Relaxed structures: Ba3AlSn2O9

One point defect at a time was put into Ba3AlSn2O9: O vacancy (next to 2 Sn); Al interstitial. The perfect cell has 30 atoms. Its lattice was held, and the atoms relaxed.

Ba3AlSn2O9 (P-3m1), relaxed in r2SCAN:
{"group": "P-3m1", "cell": {"a": 5.742, "c": 7.043}, "sites": [["Al", "1b", 0, 0, 0.5], ["Ba", "1a", 0, 0, 0], ["Ba", "2d", "1/3", "2/3", 0.3359], ["O", "3e", 0, 0.5, 0], ["O", "6i", 0.1608, 0.3217, 0.6595], ["Sn", "2d", "1/3", "2/3", 0.8245]]}

Ba3AlSn2O9 (P-3m1), relaxed in PBEsol:
{"group": "P-3m1", "cell": {"a": 5.723, "c": 7.021}, "sites": [["Al", "1b", 0, 0, 0.5], ["Ba", "1a", 0, 0, 0], ["Ba", "2d", "1/3", "2/3", 0.6643], ["O", "3e", 0, 0.5, 0], ["O", "6i", 0.1605, 0.321, 0.3409], ["Sn", "2d", "1/3", "2/3", 0.1763]]}

Ba3AlSn2O9 (P-3m1), relaxed in r2SCAN+rVV10:
{"group": "P-3m1", "cell": {"a": 5.723, "c": 7.02}, "sites": [["Al", "1b", 0, 0, 0.5], ["Ba", "1a", 0, 0, 0], ["Ba", "2d", "1/3", "2/3", 0.3357], ["O", "3e", 0, 0.5, 0], ["O", "6i", 0.1607, 0.3215, 0.6594], ["Sn", "2d", "1/3", "2/3", 0.8244]]}

A neutral O vacancy (next to 2 Sn) in Ba3AlSn2O9 (P-3m1), 30-atom cell, relaxed in r2SCAN:
{"group": "C2/m", "cell": {"a": 9.945, "b": 5.742, "c": 14.085, "beta": 90.0}, "sites": [["Al", "4i", 0.0018, 0, 0.7432], ["Ba", "2a", 0, 0, 0], ["Ba", "2c", 0, 0, 0.5], ["Ba", "4i", 0.1651, 0.5, 0.8237], ["Ba", "4i", 0.1658, 0.5, 0.3369], ["O", "2d", 0, 0.5, 0.5], ["O", "4e", 0.25, 0.25, 0], ["O", "4f", 0.25, 0.25, 0.5], ["O", "4i", 0.1496, 0, 0.827], ["O", "4i", 0.1634, 0, 0.3243], ["O", "8j", 0.0772, 0.2507, 0.1598], ["O", "8j", 0.0782, 0.244, 0.6699], ["Sn", "4i", 0.1659, 0.5, 0.5876], ["Sn", "4i", 0.1858, 0.5, 0.0975]]}

A neutral O vacancy (next to 2 Sn) in Ba3AlSn2O9 (P-3m1), 30-atom cell, relaxed in PBEsol:
{"group": "C2/m", "cell": {"a": 9.913, "b": 5.723, "c": 14.042, "beta": 90.0}, "sites": [["Al", "4i", 0.001, 0, 0.7444], ["Ba", "2a", 0, 0, 0], ["Ba", "2c", 0, 0, 0.5], ["Ba", "4i", 0.1652, 0.5, 0.8234], ["Ba", "4i", 0.1662, 0.5, 0.3374], ["O", "2d", 0, 0.5, 0.5], ["O", "4e", 0.25, 0.25, 0], ["O", "4f", 0.25, 0.25, 0.5], ["O", "4i", 0.151, 0, 0.8265], ["O", "4i", 0.1643, 0, 0.3233], ["O", "8j", 0.0748, 0.2492, 0.1596], ["O", "8j", 0.0771, 0.2437, 0.67], ["Sn", "4i", 0.1655, 0.5, 0.588], ["Sn", "4i", 0.1843, 0.5, 0.0973]]}

A neutral O vacancy (next to 2 Sn) in Ba3AlSn2O9 (P-3m1), 30-atom cell, relaxed in r2SCAN+rVV10:
{"group": "C2/m", "cell": {"a": 9.913, "b": 5.723, "c": 14.041, "beta": 90.0}, "sites": [["Al", "4i", 0.0016, 0, 0.7436], ["Ba", "2a", 0, 0, 0], ["Ba", "2c", 0, 0, 0.5], ["Ba", "4i", 0.1653, 0.5, 0.8239], ["Ba", "4i", 0.1661, 0.5, 0.3369], ["O", "2d", 0, 0.5, 0.5], ["O", "4e", 0.25, 0.25, 0], ["O", "4f", 0.25, 0.25, 0.5], ["O", "4i", 0.1501, 0, 0.8271], ["O", "4i", 0.1635, 0, 0.3241], ["O", "8j", 0.0767, 0.2499, 0.16], ["O", "8j", 0.078, 0.2438, 0.67], ["Sn", "4i", 0.1658, 0.5, 0.5877], ["Sn", "4i", 0.1851, 0.5, 0.0973]]}

A neutral Al interstitial in Ba3AlSn2O9 (P-3m1), 30-atom cell, relaxed in r2SCAN:
{"group": "C2/m", "cell": {"a": 9.945, "b": 5.742, "c": 14.085, "beta": 90.0}, "sites": [["Al", "2c", 0, 0, 0.5], ["Al", "4i", 0.0978, 0, 0.0457], ["Ba", "4i", 0.03, 0, 0.2713], ["Ba", "4i", 0.1065, 0.5, 0.9001], ["Ba", "4i", 0.18, 0.5, 0.4222], ["O", "4i", 0.038, 0.5, 0.2545], ["O", "4i", 0.0761, 0, 0.9212], ["O", "4i", 0.1765, 0, 0.4205], ["O", "8j", 0.068, 0.2332, 0.5785], ["O", "8j", 0.1541, 0.2651, 0.0776], ["O", "8j", 0.2069, 0.26, 0.7507], ["Sn", "4i", 0.1427, 0.5, 0.654], ["Sn", "4i", 0.2114, 0.5, 0.1766]]}

A neutral Al interstitial in Ba3AlSn2O9 (P-3m1), 30-atom cell, relaxed in PBEsol:
{"group": "C2/m", "cell": {"a": 9.913, "b": 5.723, "c": 14.042, "beta": 90.0}, "sites": [["Al", "2a", 0, 0, 0], ["Al", "4i", 0.0997, 0, 0.5447], ["Ba", "4i", 0.0296, 0, 0.7715], ["Ba", "4i", 0.105, 0.5, 0.3997], ["Ba", "4i", 0.18, 0.5, 0.9223], ["O", "4i", 0.039, 0.5, 0.755], ["O", "4i", 0.075, 0, 0.4193], ["O", "4i", 0.1756, 0, 0.9208], ["O", "8j", 0.0683, 0.2323, 0.0786], ["O", "8j", 0.1551, 0.2683, 0.5753], ["O", "8j", 0.2058, 0.2612, 0.2518], ["Sn", "4i", 0.1429, 0.5, 0.154], ["Sn", "4i", 0.2122, 0.5, 0.6758]]}

A neutral Al interstitial in Ba3AlSn2O9 (P-3m1), 30-atom cell, relaxed in r2SCAN+rVV10:
{"group": "C2/m", "cell": {"a": 9.913, "b": 5.723, "c": 14.041, "beta": 90.0}, "sites": [["Al", "2c", 0, 0, 0.5], ["Al", "4i", 0.0984, 0, 0.0453], ["Ba", "4i", 0.0304, 0, 0.2709], ["Ba", "4i", 0.106, 0.5, 0.9003], ["Ba", "4i", 0.18, 0.5, 0.422], ["O", "4i", 0.038, 0.5, 0.2545], ["O", "4i", 0.0759, 0, 0.9205], ["O", "4i", 0.1762, 0, 0.4207], ["O", "8j", 0.0679, 0.2331, 0.5786], ["O", "8j", 0.1544, 0.2659, 0.0769], ["O", "8j", 0.2072, 0.2606, 0.7507], ["Sn", "4i", 0.1427, 0.5, 0.6539], ["Sn", "4i", 0.2118, 0.5, 0.1764]]}
